Relaxed structures: In3Al5P6As2

In In3Al5P6As2, one In atom in 6 (site 2 of 3) was replaced by Hf, Hg or Pb. All runs used one cell of 32 atoms, in which the atoms and the lattice relaxed.

In3Al5P6As2 (Pm), relaxed in r2SCAN (our DFT code):
{"group": "Pm", "cell": {"a": 6.966, "b": 4.02, "c": 13.305, "beta": 99.92}, "sites": [["Al", "1a", 0.245, 0, 0.7513], ["Al", "1b", 0.0042, 0.5, 0.5043], ["Al", "1b", 0.2569, 0.5, 0.2517], ["Al", "1b", 0.4945, 0.5, 0.9949], ["Al", "1b", 0.7568, 0.5, 0.7518], ["As", "1a", 0.0788, 0, 0.1918], ["As", "1a", 0.5651, 0, 0.6969], ["In", "1a", 0.4987, 0, 0.4994], ["In", "1a", 0.7446, 0, 0.2515], ["In", "1a", 0.9996, 0, 0.9948], ["P", "1a", 0.3242, 0, 0.9323], ["P", "1a", 0.8315, 0, 0.4463], ["P", "1b", 0.065, 0.5, 0.6899], ["P", "1b", 0.2962, 0.5, 0.4322], ["P", "1b", 0.5445, 0.5, 0.1789], ["P", "1b", 0.7947, 0.5, 0.9318]]}

In3Al5P6As2 (Pm), relaxed in PBEsol (our DFT code):
{"group": "Pm", "cell": {"a": 6.944, "b": 4.013, "c": 13.27, "beta": 100.01}, "sites": [["Al", "1a", 0.2442, 0, 0.7512], ["Al", "1b", 0.0036, 0.5, 0.5042], ["Al", "1b", 0.2576, 0.5, 0.2519], ["Al", "1b", 0.4946, 0.5, 0.995], ["Al", "1b", 0.7573, 0.5, 0.7517], ["As", "1a", 0.0786, 0, 0.1918], ["As", "1a", 0.5649, 0, 0.6969], ["In", "1a", 0.4984, 0, 0.4994], ["In", "1a", 0.7445, 0, 0.2516], ["In", "1a", 0.9999, 0, 0.9946], ["P", "1a", 0.3242, 0, 0.9325], ["P", "1a", 0.8306, 0, 0.4461], ["P", "1b", 0.0649, 0.5, 0.6897], ["P", "1b", 0.2963, 0.5, 0.4325], ["P", "1b", 0.5453, 0.5, 0.179], ["P", "1b", 0.7953, 0.5, 0.932]]}

In3Al5P6As2 (Pm), relaxed in GAM (VASP):
{"group": "Pm", "cell": {"a": 7.007, "b": 4.04, "c": 13.376, "beta": 99.86}, "sites": [["Al", "1a", 0.2433, 0, 0.752], ["Al", "1b", 0.0047, 0.5, 0.5045], ["Al", "1b", 0.2599, 0.5, 0.2525], ["Al", "1b", 0.4933, 0.5, 0.9943], ["Al", "1b", 0.7592, 0.5, 0.7529], ["As", "1a", 0.08, 0, 0.192], ["As", "1a", 0.5652, 0, 0.6972], ["In", "1a", 0.4987, 0, 0.4984], ["In", "1a", 0.7433, 0, 0.2517], ["In", "1a", 0.9981, 0, 0.9936], ["P", "1a", 0.3235, 0, 0.9319], ["P", "1a", 0.8326, 0, 0.4468], ["P", "1b", 0.0651, 0.5, 0.6902], ["P", "1b", 0.2961, 0.5, 0.432], ["P", "1b", 0.5439, 0.5, 0.1785], ["P", "1b", 0.7932, 0.5, 0.9316]]}

Hf substituting for In (site 2 of 3) in In3Al5P6As2 (Pm), 1 in 6, relaxed in r2SCAN (our DFT code):
32
Lattice="-6.966 4.0254 -0.0171 -6.966 -4.0254 -0.0171 4.6762 0 13.0945" pbc="T T T"
P -3.593 -2.011 2.332
P -3.593 2.011 2.332
As -6.861 0 2.518
As 0.084 0 2.492
Al -5.766 -2.033 3.27
In -9.343 0 3.266
In -2.374 0 3.289
Al -5.766 2.033 3.27
P -5.877 -2.115 5.643
P -5.877 2.115 5.643
P -9.095 0 5.846
P -2.228 0 5.838
Hf -11.511 0 6.518
In -4.696 0 6.486
Al -1.119 -1.963 6.608
Al -1.119 1.963 6.608
P -1.115 -2.009 9.03
P -1.115 2.009 9.03
As -4.626 0 9.087
As 2.354 0 9.123
Al -3.402 -1.987 9.823
Al -6.975 0 9.812
Al -0.026 0 9.835
Al -3.402 1.987 9.823
P -3.568 -2.006 12.177
P -6.849 0 12.18
P 0.121 0 12.204
P -3.568 2.006 12.177
Al 1.162 -2.016 13.017
In -9.262 0 12.971
In -2.286 0 13.019
Al 1.162 2.016 13.017

Hf substituting for In (site 2 of 3) in In3Al5P6As2 (Pm), 1 in 6, relaxed in PBEsol (our DFT code):
32
Lattice="-6.9439 4.0168 -0.014 -6.9439 -4.0168 -0.014 4.6557 0 13.0439" pbc="T T T"
P -3.579 -2.007 2.328
P -3.579 2.007 2.328
As -6.846 0 2.516
As 0.077 0 2.478
Al -5.748 -2.031 3.261
In -9.323 0 3.266
In -2.371 0 3.278
Al -5.748 2.031 3.261
P -5.859 -2.124 5.63
P -5.859 2.124 5.63
P -9.055 0 5.831
P -2.238 0 5.814
Hf -11.458 0 6.503
In -4.699 0 6.458
Al -1.121 -1.951 6.584
Al -1.121 1.951 6.584
P -1.112 -2.005 8.996
P -1.112 2.005 8.996
As -4.618 0 9.05
As 2.341 0 9.089
Al -3.39 -1.98 9.781
Al -6.961 0 9.777
Al -0.036 0 9.798
Al -3.39 1.98 9.781
P -3.559 -2 12.132
P -6.834 0 12.141
P -3.559 2 12.132
P 0.115 0 12.163
In -9.239 0 12.92
Al 1.152 -2.012 12.968
In -2.284 0 12.971
Al 1.152 2.012 12.968

Hf substituting for In (site 2 of 3) in In3Al5P6As2 (Pm), 1 in 6, relaxed in GAM (VASP):
32
Lattice="-7.0099 4.0436 -0.0201 -7.0099 -4.0436 -0.0201 4.7112 0 13.1696" pbc="T T T"
P -3.61 -2.018 2.337
P -3.61 2.018 2.337
As -6.892 0 2.528
As 0.109 0 2.518
Al -5.771 -2.035 3.303
In -9.403 0 3.287
In -2.384 0 3.312
Al -5.771 2.035 3.303
P -5.905 -2.109 5.675
P -5.905 2.109 5.675
P -9.196 0 5.885
P -2.215 0 5.877
Hf -11.617 0 6.523
In -4.694 0 6.52
Al -1.122 -1.99 6.636
Al -1.122 1.99 6.636
P -1.125 -2.02 9.082
As 2.363 0 9.146
P -1.125 2.02 9.082
As -4.653 0 9.152
Al -3.413 -2.004 9.889
Al -7.03 0 9.874
Al -0.036 0 9.895
Al -3.413 2.004 9.889
P -3.595 -2.021 12.239
P -6.889 0 12.243
P -3.595 2.021 12.239
P 0.122 0 12.263
In -9.315 0 13.037
Al 1.168 -2.023 13.081
In -2.305 0 13.071
Al 1.168 2.023 13.081

Hg substituting for In (site 2 of 3) in In3Al5P6As2 (Pm), 1 in 6, spin-polarized, relaxed in r2SCAN (our DFT code):
32
Lattice="-6.9941 3.9881 -0.0358 -6.9941 -3.9881 -0.0358 4.7301 0 13.1561" pbc="T T T"
P -3.594 -1.997 2.333
P -3.594 1.997 2.333
As -6.896 0 2.47
As 0.105 0 2.514
Al -5.768 -1.99 3.279
In -9.36 0 3.296
In -2.36 0 3.301
Al -5.768 1.99 3.279
P -5.921 -1.992 5.628
P -5.921 1.992 5.628
P -9.181 0 5.829
P -2.192 0 5.849
Hg -11.629 0 6.485
In -4.628 0 6.546
Al -8.109 -1.985 6.588
Al -8.109 1.985 6.588
P -1.1 -1.99 9.056
As -4.618 0 9.129
As 2.389 0 9.15
P -1.1 1.99 9.056
Al -6.978 0 9.828
Al -3.393 -2.006 9.855
Al 0.04 0 9.858
Al -3.393 2.006 9.855
P -3.548 -1.991 12.216
P -6.841 0 12.205
P 0.158 0 12.241
P -3.548 1.991 12.216
In -9.248 0 13.014
In -2.249 0 13.046
Al 1.208 -1.995 13.073
Al 1.208 1.995 13.073

Hg substituting for In (site 2 of 3) in In3Al5P6As2 (Pm), 1 in 6, spin-polarized, relaxed in PBEsol (our DFT code):
32
Lattice="-6.9744 3.9762 -0.0304 -6.9744 -3.9762 -0.0304 4.7068 0 13.1157" pbc="T T T"
P -3.578 -1.993 2.33
P -3.578 1.993 2.33
As -6.878 0 2.467
As 0.103 0 2.508
Al -5.746 -1.983 3.282
In -9.332 0 3.298
In -2.355 0 3.296
Al -5.746 1.983 3.282
P -5.905 -1.993 5.626
P -5.905 1.993 5.626
P -9.178 0 5.818
P -2.197 0 5.832
In -4.625 0 6.531
Hg 2.345 0 6.532
Al -8.095 -1.977 6.571
Al -8.095 1.977 6.571
P -1.106 -1.984 9.027
P -1.106 1.984 9.027
As -4.615 0 9.108
As 2.369 0 9.109
Al -3.387 -2.003 9.828
Al -6.972 0 9.804
Al 0.028 0 9.83
Al -3.387 2.003 9.828
P -3.544 -1.986 12.186
P -6.832 0 12.177
P 0.147 0 12.207
P -3.544 1.986 12.186
Al 1.195 -1.989 13.038
In -9.229 0 12.986
In -2.25 0 13.01
Al 1.195 1.989 13.038

Hg substituting for In (site 2 of 3) in In3Al5P6As2 (Pm), 1 in 6, spin-polarized, relaxed in GAM (VASP):
32
Lattice="-7.0394 4.0318 -0.0383 -7.0394 -4.0318 -0.0383 4.7653 0 13.178" pbc="T T T"
P -3.62 -2.017 2.337
P -3.62 2.017 2.337
As -6.926 0 2.483
As 0.118 0 2.529
Al -5.787 -2.014 3.301
In -9.436 0 3.3
In -2.385 0 3.31
Al -5.787 2.014 3.301
P -5.966 -2.002 5.644
P -5.966 2.002 5.644
P -9.207 0 5.859
P -2.203 0 5.872
Hg -11.685 0 6.4
In -4.671 0 6.521
Al -8.152 -2.013 6.588
Al -8.152 2.013 6.588
P -1.102 -2.014 9.074
As -4.643 0 9.141
P -1.102 2.014 9.074
As 2.416 0 9.198
Al -3.395 -2.014 9.874
Al -7.032 0 9.85
Al 0.012 0 9.875
Al -3.395 2.014 9.874
P -3.576 -2.018 12.233
P -6.883 0 12.223
P -3.576 2.018 12.233
P 0.164 0 12.257
In -9.312 0 13.017
In -2.276 0 13.045
Al 1.211 -2.019 13.087
Al 1.211 2.019 13.087

Pb substituting for In (site 2 of 3) in In3Al5P6As2 (Pm), 1 in 6, relaxed in r2SCAN (our DFT code):
32
Lattice="-7.0267 4.0265 -0.0131 -7.0267 -4.0265 -0.0131 4.7091 0 13.1262" pbc="T T T"
P -3.624 -2.016 2.357
P -3.624 2.016 2.357
As -6.91 0 2.458
As 0.093 0 2.52
In -9.374 0 3.25
Al -5.823 -2.007 3.275
In -2.383 0 3.304
Al -5.823 2.007 3.275
P -6.018 -1.957 5.634
P -6.018 1.957 5.634
P -9.007 0 5.783
P -2.247 0 5.865
Pb -11.602 0 6.453
In -4.705 0 6.548
Al -1.131 -1.986 6.638
Al -1.131 1.986 6.638
P -1.158 -2.011 9.067
As -4.689 0 9.141
P -1.158 2.011 9.067
As 2.342 0 9.209
Al -3.464 -2.008 9.869
Al -7.057 0 9.852
Al -0.03 0 9.862
Al -3.464 2.008 9.869
P -3.61 -2.012 12.227
P -6.92 0 12.229
P 0.123 0 12.232
P -3.61 2.012 12.227
In -9.341 0 13.031
In -2.297 0 13.013
Al 1.166 -2.015 13.061
Al 1.166 2.015 13.061

Pb substituting for In (site 2 of 3) in In3Al5P6As2 (Pm), 1 in 6, relaxed in PBEsol (our DFT code):
32
Lattice="-7.0053 4.0174 -0.0075 -7.0053 -4.0174 -0.0075 4.6845 0 13.077" pbc="T T T"
P -3.611 -2.011 2.354
P -3.611 2.011 2.354
As -6.89 0 2.452
As 0.089 0 2.513
In -9.347 0 3.24
Al -5.804 -2.003 3.274
In -2.38 0 3.294
Al -5.804 2.003 3.274
P -6.004 -1.958 5.628
P -6.004 1.958 5.628
P -8.97 0 5.761
P -2.258 0 5.844
Pb -11.555 0 6.432
In -4.704 0 6.532
Al -1.139 -1.973 6.619
Al -1.139 1.973 6.619
P -1.166 -2.007 9.038
P -1.166 2.007 9.038
As -4.687 0 9.117
As 2.323 0 9.167
Al -3.461 -2.004 9.835
Al -7.05 0 9.823
Al -0.044 0 9.822
Al -3.461 2.004 9.835
P -3.606 -2.008 12.189
P -6.91 0 12.195
P 0.118 0 12.187
P -3.606 2.008 12.189
Al 1.154 -2.011 13.015
In -9.322 0 12.992
In -2.295 0 12.962
Al 1.154 2.011 13.015

Pb substituting for In (site 2 of 3) in In3Al5P6As2 (Pm), 1 in 6, relaxed in GAM (VASP):
32
Lattice="-7.0655 4.0505 -0.0175 -7.0655 -4.0505 -0.0175 4.7433 0 13.2203" pbc="T T T"
P -3.643 -2.027 2.358
P -3.643 2.027 2.358
As -6.941 0 2.483
As 0.109 0 2.538
Al -5.829 -2.018 3.303
In -9.439 0 3.272
In -2.402 0 3.323
Al -5.829 2.018 3.303
P -6.051 -1.961 5.658
P -6.051 1.961 5.658
P -9.086 0 5.828
P -2.243 0 5.905
Pb -11.694 0 6.511
In -4.722 0 6.573
Al -1.133 -2.01 6.67
Al -1.133 2.01 6.67
P -1.15 -2.023 9.123
P -1.15 2.023 9.123
As -4.699 0 9.201
As 2.368 0 9.314
Al -7.096 0 9.92
Al -0.04 0 9.944
Al -3.45 -2.015 9.957
Al -3.45 2.015 9.957
P -3.628 -2.022 12.308
P -6.952 0 12.298
P 0.12 0 12.314
P -3.628 2.022 12.308
Al 1.174 -2.026 13.138
In -9.391 0 13.101
In -2.315 0 13.104
Al 1.174 2.026 13.138
